Relaxed structures: Cd3S2Se

In Cd3S2Se, every Cd atom was replaced by Zn or Hg. Each began in the structure of Cd3S2Se, and the atoms and the lattice relaxed within its symmetry.

Cd3S2Se (Cmc21), relaxed in r2SCAN:
{"group": "Cmc2_1", "cell": {"a": 12.669, "b": 7.31, "c": 6.867}, "sites": [["Cd", "4a", 0, 0.1769, 0.5106], ["Cd", "8b", 0.1717, 0.3383, 0.9945], ["S", "8b", 0.1684, 0.335, 0.6229], ["Se", "4a", 0, 0.17, 0.1236]]}

Cd3S2Se (Cmc21), relaxed in PBEsol:
{"group": "Cmc2_1", "cell": {"a": 12.549, "b": 7.242, "c": 6.81}, "sites": [["Cd", "4a", 0, 0.1774, 0.5106], ["Cd", "8b", 0.1718, 0.3382, 0.9942], ["S", "8b", 0.1684, 0.3352, 0.6231], ["Se", "4a", 0, 0.1698, 0.1238]]}

Zn3S2Se (Cmc21), relaxed in r2SCAN:
{"group": "Cmc2_1", "cell": {"a": 11.612, "b": 6.7, "c": 6.351}, "sites": [["S", "8b", 0.1685, 0.3353, 0.6242], ["Se", "4a", 0, 0.17, 0.1247], ["Zn", "4a", 0, 0.1788, 0.5099], ["Zn", "8b", 0.1725, 0.3389, 0.993]]}

Hg3S2Se (Cmc21), held on the lattice of Cd3S2Se, relaxed in r2SCAN:
{"group": "Cmc2_1", "cell": {"a": 12.669, "b": 7.31, "c": 6.867}, "sites": [["Hg", "4a", 0, 0.1768, 0.5126], ["Hg", "8b", 0.1715, 0.3378, 0.9937], ["S", "8b", 0.1685, 0.3352, 0.6223], ["Se", "4a", 0, 0.17, 0.1244]]}

Hg3S2Se (Cmc21), held on the lattice of Cd3S2Se, relaxed in PBEsol:
{"group": "Cmc2_1", "cell": {"a": 12.549, "b": 7.242, "c": 6.81}, "sites": [["Hg", "4a", 0, 0.1776, 0.5123], ["Hg", "8b", 0.1717, 0.3379, 0.9937], ["S", "8b", 0.1685, 0.3354, 0.6225], ["Se", "4a", 0, 0.1696, 0.1242]]}
